Relaxed structures: Pb2Sn4Se5Te

In Pb2Sn4Se5Te, one Sn atom in 12 (site 2 of 4) was replaced by In, Sb or Au. All runs used one cell of 36 atoms, in which the atoms and the lattice relaxed.

Pb2Sn4Se5Te (P3m1), relaxed in SG4 (VASP):
{"group": "P3m1", "cell": {"a": 4.268, "c": 20.884}, "sites": [["Pb", "1b", "1/3", "2/3", 0.5024], ["Pb", "1b", "1/3", "2/3", 0.9919], ["Se", "1a", 0, 0, 0.5859], ["Se", "1b", "1/3", "2/3", 0.2561], ["Se", "1b", "1/3", "2/3", 0.7455], ["Se", "1c", "2/3", "1/3", 0.4151], ["Se", "1c", "2/3", "1/3", 0.905], ["Sn", "1a", 0, 0, 0.3374], ["Sn", "1a", 0, 0, 0.8272], ["Sn", "1c", "2/3", "1/3", 0.1788], ["Sn", "1c", "2/3", "1/3", 0.6675], ["Te", "1a", 0, 0, 0.0872]]}

Pb2Sn4Se5Te (P3m1), relaxed in r2SCAN+rVV10 (our DFT code):
{"group": "P3m1", "cell": {"a": 4.306, "c": 21.301}, "sites": [["Pb", "1b", "1/3", "2/3", 0.0044], ["Pb", "1b", "1/3", "2/3", 0.4946], ["Se", "1a", 0, 0, 0.4174], ["Se", "1b", "1/3", "2/3", 0.2572], ["Se", "1b", "1/3", "2/3", 0.7473], ["Se", "1c", "2/3", "1/3", 0.0971], ["Se", "1c", "2/3", "1/3", 0.5878], ["Sn", "1a", 0, 0, 0.1696], ["Sn", "1a", 0, 0, 0.6601], ["Sn", "1c", "2/3", "1/3", 0.3299], ["Sn", "1c", "2/3", "1/3", 0.8195], ["Te", "1a", 0, 0, 0.9152]]}

Pb2Sn4Se5Te (P3m1), relaxed in PBE0-1/3 (our DFT code):
{"group": "P3m1", "cell": {"a": 4.305, "c": 21.806}, "sites": [["Pb", "1b", "1/3", "2/3", 0.0009], ["Pb", "1b", "1/3", "2/3", 0.4919], ["Se", "1a", 0, 0, 0.42], ["Se", "1b", "1/3", "2/3", 0.2595], ["Se", "1b", "1/3", "2/3", 0.7508], ["Se", "1c", "2/3", "1/3", 0.0987], ["Se", "1c", "2/3", "1/3", 0.5903], ["Sn", "1a", 0, 0, 0.1669], ["Sn", "1a", 0, 0, 0.658], ["Sn", "1c", "2/3", "1/3", 0.3276], ["Sn", "1c", "2/3", "1/3", 0.818], ["Te", "1a", 0, 0, 0.9174]]}

Pb2Sn4Se5Te (P3m1), relaxed in HSE06 (our DFT code):
{"group": "P3m1", "cell": {"a": 4.322, "c": 21.539}, "sites": [["Pb", "1b", "1/3", "2/3", 0.5064], ["Pb", "1b", "1/3", "2/3", 0.997], ["Se", "1a", 0, 0, 0.5817], ["Se", "1b", "1/3", "2/3", 0.2511], ["Se", "1b", "1/3", "2/3", 0.742], ["Se", "1c", "2/3", "1/3", 0.4113], ["Se", "1c", "2/3", "1/3", 0.9025], ["Sn", "1a", 0, 0, 0.3407], ["Sn", "1a", 0, 0, 0.8315], ["Sn", "1c", "2/3", "1/3", 0.1809], ["Sn", "1c", "2/3", "1/3", 0.6709], ["Te", "1a", 0, 0, 0.0839]]}

In substituting for Sn (site 2 of 4) in Pb2Sn4Se5Te (P3m1), 1 in 12, spin-polarized, relaxed in r2SCAN (our DFT code):
{"group": "P31m", "cell": {"a": 7.5, "c": 21.228}, "sites": [["In", "1a", 0, 0, 0.8255], ["Pb", "3c", 0, 0.6655, 0.9892], ["Pb", "3c", 0, 0.6701, 0.501], ["Se", "1a", 0, 0, 0.5861], ["Se", "2b", "1/3", "2/3", 0.5885], ["Se", "3c", 0, 0.3296, 0.9072], ["Se", "3c", 0, 0.3309, 0.4174], ["Se", "3c", 0, 0.6635, 0.7477], ["Se", "3c", 0, 0.6638, 0.2577], ["Sn", "1a", 0, 0, 0.337], ["Sn", "2b", "1/3", "2/3", 0.3356], ["Sn", "2b", "1/3", "2/3", 0.8254], ["Sn", "3c", 0, 0.3331, 0.1761], ["Sn", "3c", 0, 0.3382, 0.6664], ["Te", "1a", 0, 0, 0.0874], ["Te", "2b", "1/3", "2/3", 0.0884]]}

In substituting for Sn (site 2 of 4) in Pb2Sn4Se5Te (P3m1), 1 in 12, spin-polarized, relaxed in PBEsol (our DFT code):
{"group": "P31m", "cell": {"a": 7.415, "c": 20.945}, "sites": [["In", "1a", 0, 0, 0.1742], ["Pb", "3c", 0, 0.3311, 0.4976], ["Pb", "3c", 0, 0.3351, 0.0099], ["Se", "1a", 0, 0, 0.4132], ["Se", "2b", "1/3", "2/3", 0.4131], ["Se", "3c", 0, 0.3332, 0.2533], ["Se", "3c", 0, 0.3351, 0.7435], ["Se", "3c", 0, 0.667, 0.5836], ["Se", "3c", 0, 0.6694, 0.0942], ["Sn", "1a", 0, 0, 0.6628], ["Sn", "2b", "1/3", "2/3", 0.1736], ["Sn", "2b", "1/3", "2/3", 0.6627], ["Sn", "3c", 0, 0.6638, 0.3327], ["Sn", "3c", 0, 0.6678, 0.8226], ["Te", "1a", 0, 0, 0.9131], ["Te", "2b", "1/3", "2/3", 0.9128]]}

In substituting for Sn (site 2 of 4) in Pb2Sn4Se5Te (P3m1), 1 in 12, spin-polarized, relaxed in r2SCAN+rVV10 (our DFT code):
{"group": "P31m", "cell": {"a": 7.458, "c": 21.111}, "sites": [["In", "1a", 0, 0, 0.1745], ["Pb", "3c", 0, 0.3314, 0.4985], ["Pb", "3c", 0, 0.3353, 0.0106], ["Se", "1a", 0, 0, 0.4131], ["Se", "2b", "1/3", "2/3", 0.4121], ["Se", "3c", 0, 0.3342, 0.2525], ["Se", "3c", 0, 0.3347, 0.7427], ["Se", "3c", 0, 0.6677, 0.5828], ["Se", "3c", 0, 0.6702, 0.0934], ["Sn", "1a", 0, 0, 0.6634], ["Sn", "2b", "1/3", "2/3", 0.1742], ["Sn", "2b", "1/3", "2/3", 0.6636], ["Sn", "3c", 0, 0.6638, 0.3333], ["Sn", "3c", 0, 0.6673, 0.8236], ["Te", "1a", 0, 0, 0.9128], ["Te", "2b", "1/3", "2/3", 0.9121]]}

Sb substituting for Sn (site 2 of 4) in Pb2Sn4Se5Te (P3m1), 1 in 12, relaxed in r2SCAN (our DFT code):
{"group": "P31m", "cell": {"a": 7.419, "c": 21.997}, "sites": [["Pb", "3c", 0, 0.3336, 0.4935], ["Pb", "3c", 0, 0.3354, 0.0014], ["Sb", "1a", 0, 0, 0.1666], ["Se", "1a", 0, 0, 0.4175], ["Se", "2b", "1/3", "2/3", 0.4169], ["Se", "3c", 0, 0.334, 0.2577], ["Se", "3c", 0, 0.3341, 0.7479], ["Se", "3c", 0, 0.6671, 0.5878], ["Se", "3c", 0, 0.6824, 0.1013], ["Sn", "1a", 0, 0, 0.6581], ["Sn", "2b", "1/3", "2/3", 0.1733], ["Sn", "2b", "1/3", "2/3", 0.6583], ["Sn", "3c", 0, 0.6654, 0.8175], ["Sn", "3c", 0, 0.6671, 0.3304], ["Te", "1a", 0, 0, 0.9177], ["Te", "2b", "1/3", "2/3", 0.9151]]}

Sb substituting for Sn (site 2 of 4) in Pb2Sn4Se5Te (P3m1), 1 in 12, relaxed in PBEsol (our DFT code):
{"group": "P31m", "cell": {"a": 7.337, "c": 21.39}, "sites": [["Pb", "3c", 0, 0.6654, 0.9927], ["Pb", "3c", 0, 0.6661, 0.5015], ["Sb", "1a", 0, 0, 0.8267], ["Se", "1a", 0, 0, 0.5879], ["Se", "2b", "1/3", "2/3", 0.5869], ["Se", "3c", 0, 0.3242, 0.9038], ["Se", "3c", 0, 0.3334, 0.4159], ["Se", "3c", 0, 0.6668, 0.2561], ["Se", "3c", 0, 0.6739, 0.7477], ["Sn", "1a", 0, 0, 0.3372], ["Sn", "2b", "1/3", "2/3", 0.3371], ["Sn", "2b", "1/3", "2/3", 0.8271], ["Sn", "3c", 0, 0.3332, 0.6663], ["Sn", "3c", 0, 0.3337, 0.1781], ["Te", "1a", 0, 0, 0.0856], ["Te", "2b", "1/3", "2/3", 0.087]]}

Sb substituting for Sn (site 2 of 4) in Pb2Sn4Se5Te (P3m1), 1 in 12, relaxed in r2SCAN+rVV10 (our DFT code):
{"group": "P31m", "cell": {"a": 7.378, "c": 21.659}, "sites": [["Pb", "3c", 0, 0.3338, 0.4955], ["Pb", "3c", 0, 0.3353, 0.0037], ["Sb", "1a", 0, 0, 0.1691], ["Se", "1a", 0, 0, 0.4152], ["Se", "2b", "1/3", "2/3", 0.4156], ["Se", "3c", 0, 0.3303, 0.2556], ["Se", "3c", 0, 0.3336, 0.7464], ["Se", "3c", 0, 0.6668, 0.5865], ["Se", "3c", 0, 0.6801, 0.0992], ["Sn", "1a", 0, 0, 0.66], ["Sn", "2b", "1/3", "2/3", 0.1729], ["Sn", "2b", "1/3", "2/3", 0.6601], ["Sn", "3c", 0, 0.6659, 0.8193], ["Sn", "3c", 0, 0.6674, 0.3316], ["Te", "1a", 0, 0, 0.9164], ["Te", "2b", "1/3", "2/3", 0.9142]]}

Au substituting for Sn (site 2 of 4) in Pb2Sn4Se5Te (P3m1), 1 in 12, relaxed in r2SCAN (our DFT code):
36
Lattice="6.5752 -3.702 0.1047 6.6567 3.8432 0.2094 0.5109 0.295 21.2755" pbc="T T T"
Pb 6.556 -1.302 0.459
Pb 10.954 -1.171 0.457
Pb 8.723 2.631 0.564
Se 6.457 1.133 1.947
Se 10.783 1.328 2.052
Se 8.551 -2.558 2.184
Au 6.889 -3.518 3.723
Sn 4.746 0.423 3.987
Sn 9.311 0.201 4.091
Se 11.739 -0.718 5.274
Se 6.605 -0.828 5.582
Se 9.158 2.436 5.686
Sn 4.692 -2.165 7.141
Sn 7.044 1.448 7.246
Sn 9.017 -2.289 7.485
Se 6.99 -3.46 8.916
Se 4.497 0.16 8.869
Se 8.96 0.117 8.974
Pb 2.483 -1.039 10.7
Pb 6.914 -1.028 10.805
Pb 11.316 -0.962 10.949
Se 9.033 -2.28 12.486
Se 6.791 1.476 12.555
Se 11.246 1.445 12.66
Sn 6.96 -3.477 14.263
Sn 4.838 0.286 14.282
Sn 9.239 0.35 14.386
Se 6.814 -1.066 15.875
Se 11.254 -0.998 15.976
Se 9.057 2.736 15.98
Sn 7.037 1.542 17.732
Sn 9.221 -2.171 17.751
Sn 11.427 1.625 17.837
Te 4.668 0.202 19.45
Te 9.082 0.244 19.555
Te 13.469 0.281 19.612

Au substituting for Sn (site 2 of 4) in Pb2Sn4Se5Te (P3m1), 1 in 12, relaxed in PBEsol (our DFT code):
36
Lattice="6.4251 -3.7402 0.0156 6.3985 3.6942 0.0313 0.0766 0.0442 20.744" pbc="T T T"
Pb 6.397 -1.282 0.31
Pb 10.697 -1.271 0.256
Pb 8.511 2.446 0.325
Se 6.39 1.147 1.944
Se 10.61 1.224 1.96
Se 8.271 -2.671 2.258
Sn 4.283 -0.02 3.61
Sn 8.547 -0.016 3.625
Au 6.447 -3.724 3.692
Se 10.986 -1.104 5.062
Se 6.42 -1.15 5.308
Se 8.637 2.399 5.323
Sn 4.306 -2.467 6.839
Sn 8.541 -2.515 6.903
Sn 6.439 1.227 6.854
Se 4.317 0.032 8.527
Se 8.608 -0.013 8.543
Se 6.578 -3.649 8.573
Pb 10.722 -1.257 10.347
Pb 2.199 -1.227 10.298
Pb 6.459 -1.218 10.314
Se 4.35 -2.48 12.101
Se 8.624 -2.468 12.118
Se 6.45 1.271 12.117
Sn 4.333 0.007 13.764
Sn 8.595 0.013 13.779
Sn 12.87 -0.016 13.798
Se 10.727 -1.253 15.44
Se 6.463 -1.249 15.438
Se 8.572 2.486 15.453
Sn 8.621 -2.47 17.105
Sn 6.455 1.237 17.12
Sn 10.721 1.236 17.136
Te 4.307 0.005 18.982
Te 8.58 -0.008 18.998
Te 12.82 -0.045 18.979

Au substituting for Sn (site 2 of 4) in Pb2Sn4Se5Te (P3m1), 1 in 12, relaxed in SG4 (VASP):
36
Lattice="6.4118 -3.7208 0.0213 6.3954 3.6924 0.0426 0.1078 0.0622 20.5603" pbc="T T T"
Pb 6.39 -1.263 0.325
Pb 10.67 -1.259 0.308
Pb 8.511 2.449 0.346
Se 6.387 1.16 1.978
Se 10.608 1.235 1.999
Se 8.302 -2.627 2.223
Sn 4.297 0.007 3.598
Sn 8.564 0.002 3.619
Au 6.524 -3.653 3.771
Se 10.978 -1.082 5.046
Se 6.39 -1.15 5.244
Se 8.608 2.392 5.266
Sn 8.567 -2.474 6.806
Sn 4.313 -2.442 6.788
Sn 6.451 1.24 6.809
Se 4.302 0.056 8.442
Se 6.551 -3.638 8.459
Se 8.609 -0.019 8.463
Pb 2.206 -1.211 10.202
Pb 6.464 -1.2 10.223
Pb 10.731 -1.224 10.245
Se 8.614 -2.446 12.001
Se 10.74 1.239 12.038
Se 6.457 1.273 12.017
Sn 4.34 0.021 13.646
Sn 8.598 0.031 13.667
Sn 12.866 0.009 13.691
Se 6.467 -1.234 15.297
Se 10.734 -1.222 15.318
Se 8.574 2.501 15.318
Sn 8.624 -2.441 16.97
Sn 6.468 1.256 16.966
Sn 10.731 1.258 16.988
Te 4.323 0.028 18.817
Te 8.595 0.013 18.838
Te 12.834 -0.01 18.827

Au substituting for Sn (site 2 of 4) in Pb2Sn4Se5Te (P3m1), 1 in 12, relaxed in r2SCAN+rVV10 (our DFT code):
36
Lattice="6.4839 -3.7096 0.058 6.5132 3.7604 0.1161 0.2831 0.1634 20.985" pbc="T T T"
Pb 6.486 -1.284 0.389
Pb 10.826 -1.2 0.392
Pb 8.613 2.554 0.447
Se 6.426 1.11 1.967
Se 10.656 1.305 2.025
Se 8.453 -2.57 2.192
Au 6.746 -3.555 3.726
Sn 8.909 0.112 3.845
Sn 4.52 0.194 3.787
Se 11.374 -0.884 5.103
Se 6.463 -0.998 5.447
Se 8.849 2.391 5.505
Sn 4.474 -2.327 6.975
Sn 6.703 1.333 7.033
Sn 8.751 -2.398 7.167
Se 6.766 -3.544 8.701
Se 8.74 0.036 8.743
Se 4.369 0.085 8.685
Pb 2.321 -1.145 10.486
Pb 6.65 -1.122 10.544
Pb 10.969 -1.117 10.607
Se 8.802 -2.368 12.261
Se 6.582 1.358 12.314
Se 10.948 1.316 12.372
Sn 6.671 -3.598 13.997
Sn 4.549 0.134 14.002
Sn 8.872 0.168 14.06
Se 6.602 -1.166 15.628
Se 10.953 -1.127 15.684
Se 8.773 2.596 15.686
Sn 8.887 -2.319 17.426
Sn 6.728 1.382 17.408
Sn 11.042 1.43 17.466
Te 4.467 0.105 19.205
Te 8.805 0.111 19.264
Te 13.103 0.115 19.264

Au substituting for Sn (site 2 of 4) in Pb2Sn4Se5Te (P3m1), 1 in 12, relaxed in HSE06 (our DFT code):
36
Lattice="6.5245 -3.7255 0.0673 6.5604 3.7876 0.1346 0.3253 0.1878 21.2317" pbc="T T T"
Pb 6.502 -1.312 0.382
Pb 10.866 -1.216 0.376
Pb 8.637 2.566 0.449
Se 6.414 1.096 1.914
Se 10.678 1.286 1.981
Se 8.491 -2.587 2.148
Au 6.815 -3.555 3.698
Sn 9.095 0.132 3.938
Sn 4.623 0.302 3.871
Se 11.526 -0.835 5.138
Se 6.513 -0.938 5.518
Se 8.966 2.388 5.585
Sn 4.56 -2.254 7.07
Sn 6.85 1.356 7.137
Sn 8.842 -2.385 7.389
Se 4.401 0.094 8.826
Se 6.842 -3.539 8.859
Se 8.803 0.044 8.894
Pb 2.36 -1.107 10.648
Pb 6.743 -1.124 10.715
Pb 11.063 -1.102 10.835
Se 8.863 -2.372 12.429
Se 6.632 1.376 12.492
Se 11.03 1.334 12.559
Sn 4.632 0.161 14.207
Sn 8.977 0.21 14.274
Sn 13.297 0.188 14.34
Se 6.642 -1.156 15.82
Se 11.029 -1.122 15.883
Se 8.842 2.609 15.888
Sn 6.79 1.406 17.626
Sn 8.968 -2.312 17.659
Sn 11.134 1.456 17.694
Te 4.497 0.103 19.396
Te 8.86 0.122 19.464
Te 13.19 0.126 19.48
